Relaxed structures: Cd5SSe4

The amount of Al in Cd5SSe4 was varied, by putting it in place of one Cd atom (site 1 of 5) in cells of 30 and 10 atoms. In each cell the atoms and the lattice relaxed.

Al substituting for Cd (site 1 of 5) in Cd5SSe4 (R3m), 6.67% Al, relaxed in PBE (VASP):
30
Lattice="-0.0026 -7.5286 0.0006 -6.516 3.762 -0.0012 2.1696 -1.2526 -17.6975" pbc="T T T"
Se -4.178 -2.409 -16.973
Se -0.175 -2.409 -16.973
Se -2.176 1.058 -16.973
Cd -4.298 -2.48 -14.221
Cd -0.047 -2.483 -14.221
Cd -2.175 1.197 -14.221
Se 0.034 -7.508 -13.334
Se -2.173 -3.808 -13.334
Se -4.381 0.02 -13.323
Cd 0.002 -7.523 -10.624
Cd -2.176 -3.772 -10.625
Cd -4.355 0.004 -10.608
Se -4.348 -5.015 -9.694
Se -0.007 -5.021 -9.694
Se -2.17 -1.257 -9.719
Cd -4.347 -5 -7.007
Cd -0.02 -5.029 -7.007
Cd -2.156 -1.266 -7.029
Se -4.342 -2.486 -6.075
Se 0.017 -2.52 -6.075
Se -2.192 1.238 -6.075
Cd -2.163 -6.268 -3.404
Cd -4.346 -2.524 -3.404
Cd -0.018 -2.5 -3.404
S -0.002 -7.528 -2.672
S -2.174 -3.766 -2.673
S -4.346 -0.001 -2.432
Cd -0.004 -7.527 -0.13
Cd -2.176 -3.765 -0.131
Al -4.346 -0.001 -0.141

Al substituting for Cd (site 1 of 5) in Cd5SSe4 (R3m), 20% Al, relaxed in PBE (VASP):
10
Lattice="-4.3548 0 0 2.1774 -3.7713 0 2.1774 1.2571 17.3341" pbc="T T T"
Se -2.177 -1.257 0.536
Cd -2.177 -1.257 3.309
Se 0 -2.514 4.19
Cd 0 -2.514 6.905
Se 0 0 7.817
Cd 0 0 10.503
Se 2.177 -1.257 11.452
Cd 2.177 -1.257 14.113
S 0 -2.514 14.936
Al 0 -2.514 17.244
